Relaxed structures: CsAsH

In CsAsH, every As atom was replaced by P, Sb or Bi. Each began in the structure of CsAsH, and the atoms and the lattice relaxed within its symmetry.

CsAsH (C2/m), relaxed in PBEsol (VASP):
{"group": "C2/m", "cell": {"a": 11.838, "b": 5.642, "c": 4.937, "beta": 93.17}, "sites": [["As", "4i", 0.074, 0.5, 0.8307], ["Cs", "4i", 0.1315, 0, 0.2947], ["H", "4i", 0.1688, 0.5, 0.0645]]}

CsPH (C2/m), relaxed in PBEsol (VASP):
{"group": "C2/m", "cell": {"a": 11.375, "b": 5.484, "c": 4.938, "beta": 92.24}, "sites": [["Cs", "4i", 0.1318, 0, 0.2959], ["H", "4i", 0.1635, 0.5, 0.062], ["P", "4i", 0.0715, 0.5, 0.8498]]}

CsPH (C2/m), relaxed in HSE06 (VASP):
{"group": "C2/m", "cell": {"a": 11.807, "b": 5.534, "c": 5.199, "beta": 90.56}, "sites": [["Cs", "4i", 0.1291, 0, 0.7161], ["H", "4i", 0.1565, 0.5, 0.9526], ["P", "4i", 0.0707, 0.5, 0.1457]]}

CsSbH (C2/m), relaxed in PBEsol (VASP):
{"group": "C2/m", "cell": {"a": 12.814, "b": 5.938, "c": 5.109, "beta": 92.27}, "sites": [["Cs", "4i", 0.1304, 0, 0.2849], ["H", "4i", 0.1747, 0.5, 0.0661], ["Sb", "4i", 0.0783, 0.5, 0.8087]]}

CsSbH (C2/m), relaxed in HSE06 (VASP):
{"group": "C2/m", "cell": {"a": 13.483, "b": 5.981, "c": 5.363, "beta": 92.47}, "sites": [["Cs", "4i", 0.127, 0, 0.7324], ["H", "4i", 0.1654, 0.5, 0.9666], ["Sb", "4i", 0.0765, 0.5, 0.1937]]}

CsBiH (C2/m), relaxed in PBEsol (VASP):
{"group": "C2/m", "cell": {"a": 13.214, "b": 6.032, "c": 5.192, "beta": 91.77}, "sites": [["Bi", "4i", 0.0789, 0.5, 0.7968], ["Cs", "4i", 0.1303, 0, 0.2739], ["H", "4i", 0.1767, 0.5, 0.0585]]}

CsBiH (C2/m), relaxed in HSE06 (VASP):
{"group": "C2/m", "cell": {"a": 13.953, "b": 6.086, "c": 5.423, "beta": 93.68}, "sites": [["Bi", "4i", 0.0763, 0.5, 0.2117], ["Cs", "4i", 0.1265, 0, 0.7498], ["H", "4i", 0.1673, 0.5, 0.9836]]}

CsPH (C2/m), held on the lattice of CsAsH, relaxed in r2SCAN (VASP):
{"group": "C2/m", "cell": {"a": 12.16, "b": 5.701, "c": 5.137, "beta": 91.19}, "sites": [["Cs", "4i", 0.13, 0, 0.2868], ["H", "4i", 0.1527, 0.5, 0.0601], ["P", "4i", 0.0696, 0.5, 0.8578]]}

CsPH (C2/m), held on the lattice of CsAsH, relaxed in PBEsol (VASP):
{"group": "C2/m", "cell": {"a": 11.838, "b": 5.643, "c": 4.935, "beta": 93.18}, "sites": [["Cs", "4i", 0.131, 0, 0.2894], ["H", "4i", 0.1576, 0.5, 0.069], ["P", "4i", 0.0694, 0.5, 0.8521]]}

CsPH (C2/m), held on the lattice of CsAsH, relaxed in HSE06 (VASP):
{"group": "C2/m", "cell": {"a": 12.375, "b": 5.673, "c": 5.204, "beta": 90.73}, "sites": [["Cs", "4i", 0.1264, 0, 0.7255], ["H", "4i", 0.1496, 0.5, 0.9515], ["P", "4i", 0.0683, 0.5, 0.1455]]}
